Computed properties of AuAlSb4O12 (P2/m)

This crystal was modelled from AgAlSb4O12 (P2/m; itself made from PbSb2O6 by substitution) by replacing Ag by Au.

The geometry is from PBE (420 eV cutoff) under symmetry constraints. Values from the machine-learned potential SevenNet-l3i5 follow a separate relaxation.

Computing times, on virtual CPUs of a shared Intel Xeon (Granite Rapids) server
Method | k-points | One run
PBE | 7×3×6 | 2.4 min on 1 CPU
r2SCAN | 7×3×6 | 1.8 min on 1 CPU
HSE06 | 4×2×3 | 5 min on 2 CPUs
SevenNet-l3i5 | n/a | 1.2 s on 1 CPU
One run is the wall time to compute the 18-atom cell from scratch, at fixed geometry with those k-points, plus any analysis of its bands, orbitals and charges, which differs between methods.

The density of states is a broadened average over interpolated bands, and can be 20% or more from the value at the Fermi level itself. The orbitals' densities at the program's own Fermi level add up to more than the PBE density of states. Two such values in three are over 10% too low, and some by half.

The crystal is monoclinic (P2/m). Its primitive cell in POSCAR format:
AuAlSb4O12
1.0
-0.0106 0 4.5716
0 9.342 0
-5.2473 0 0.0196
O Al Au Sb
12 1 1 4
Direct
0.7505 0.8431 0.8316
0.7263 0.6939 0.3163
0.744 0 0.3342
0.2495 0.8431 0.1684
0.256 0 0.6658
0.2737 0.6939 0.6837
0.7263 0.3061 0.3163
0.7505 0.1569 0.8316
0.7303 0.5 0.86
0.2737 0.3061 0.6837
0.2697 0.5 0.14
0.2495 0.1569 0.1684
0 0 0
0 0.5 0.5
0.5 0.6717 0
0.5 0.8419 0.5
0.5 0.1581 0.5
0.5 0.3283 0

Property | PBE | SevenNet-l3i5
Formation energy (eV/atom) | −1.221 | −1.275
Volume per atom (Å³) | 12.45 | 12.52
Bulk modulus (GPa) | n/a | 132
Density of states within 0.4 eV of E_F (states/eV per atom) | 0.10 | n/a

It has no band gap in PBE, and the states at the Fermi level are mainly Au d and O p.

At 0 K, SevenNet-l3i5 finds no imaginary vibration in a supercell of 72 atoms.